Relaxed structures: CuInS2

Films of CuInS2 with (110) faces were cut to different thicknesses. Each has the bulk's composition, and bare surfaces. The in-plane lattice was held at the bulk's, and all atoms relaxed.

The (110) surface of CuInS2 (I-42d), 9.9 Å film, relaxed in PBE (GPAW):
20
Lattice="6.8658 0.0012 0 -2.3321 6.4576 0 0 0 21.1195" pbc="T T F"
S 2.112 5.482 6.396
S 0.061 2.448 6.546
In 6.47 0.083 7.099
Cu 2.031 3.397 7.159
Cu 1.295 6.341 8.364
S 3.448 2.247 8.5
In -1.101 3.236 8.611
S -1.008 5.733 8.702
S 2.352 5.694 10.407
In 2.336 3.181 10.56
Cu -2.281 6.422 10.56
S -0.022 2.311 10.713
S -1.2 5.459 12.417
In 1.116 6.394 12.509
S 3.593 2.452 12.619
Cu -0.99 3.086 12.755
In 6.654 0.345 14.021
Cu 2.029 3.394 13.961
S 2.252 5.57 14.573
S 0.095 2.61 14.724
